Relaxed structures: Ti2RhC

One point defect at a time was put into Ti2RhC: C vacancy; Rh vacancy. The perfect cell has 28 atoms. Its lattice was held, and the atoms relaxed.

Ti2RhC (R-3m), relaxed in PBEsol:
{"group": "R-3m", "cell": {"a": 2.959, "c": 19.617}, "sites": [["C", "3b", 0, 0, 0.5], ["Rh", "3a", 0, 0, 0], ["Ti", "6c", 0, 0, 0.2282]]}

A neutral C vacancy in Ti2RhC (R-3m), 28-atom cell, relaxed in r2SCAN:
{"group": "R-3", "cell": {"a": 7.913, "c": 19.624}, "sites": [["C", "18f", 0.0495, 0.242, 0.1665], ["Rh", "3a", 0, 0, 0], ["Rh", "18f", 0.0472, 0.236, 0.6677], ["Ti", "6c", 0, 0, 0.2267], ["Ti", "18f", 0.0458, 0.2386, 0.8949], ["Ti", "18f", 0.05, 0.2476, 0.4349]]}

A neutral C vacancy in Ti2RhC (R-3m), 28-atom cell, relaxed in PBEsol:
{"group": "R-3", "cell": {"a": 7.829, "c": 19.617}, "sites": [["C", "18f", 0.0495, 0.8075, 0.6665], ["Rh", "3b", 0, 0, 0.5], ["Rh", "18f", 0.0471, 0.8109, 0.1677], ["Ti", "6c", 0, 0, 0.2734], ["Ti", "18f", 0.0461, 0.8076, 0.3946], ["Ti", "18f", 0.0499, 0.8029, 0.9354]]}

A neutral Rh vacancy in Ti2RhC (R-3m), 28-atom cell, relaxed in r2SCAN:
{"group": "R-3", "cell": {"a": 7.913, "c": 19.624}, "sites": [["C", "3b", 0, 0, 0.5], ["C", "18f", 0.0469, 0.2376, 0.1655], ["Rh", "18f", 0.0435, 0.2339, 0.6669], ["Ti", "6c", 0, 0, 0.2264], ["Ti", "18f", 0.0473, 0.2383, 0.4385], ["Ti", "18f", 0.0485, 0.2437, 0.8963]]}

A neutral Rh vacancy in Ti2RhC (R-3m), 28-atom cell, relaxed in PBEsol:
{"group": "R-3", "cell": {"a": 7.829, "c": 19.617}, "sites": [["C", "3b", 0, 0, 0.5], ["C", "18f", 0.0467, 0.8092, 0.1656], ["Rh", "18f", 0.0434, 0.8101, 0.6669], ["Ti", "6c", 0, 0, 0.2264], ["Ti", "18f", 0.0477, 0.8093, 0.4388], ["Ti", "18f", 0.0482, 0.8053, 0.8962]]}
